Relaxed structures: Ba2S3

The amount of Y in Ba2S3 was varied, by putting it in place of one Ba atom (5-fold site) in cells of 20 and 10 atoms. In each cell the atoms and the lattice relaxed.

Y substituting for Ba (5-fold site) in Ba2S3 (I41md), 25% Y, spin-polarized, relaxed in PBE (VASP):
10
Lattice="-5.8655 0 0 0 6.1596 0 2.9328 -3.0798 -7.6782" pbc="T T T"
S 0 3.08 -7.494
Y -2.933 3.08 -7.107
S -1.047 0 -5.509
S 1.047 0 -5.509
Ba 0 3.08 -4.405
S -2.933 3.08 -4.218
Ba -2.933 0 -3.011
S 0 1.581 -1.558
S 0 4.578 -1.558
Ba -2.933 3.08 -0.717
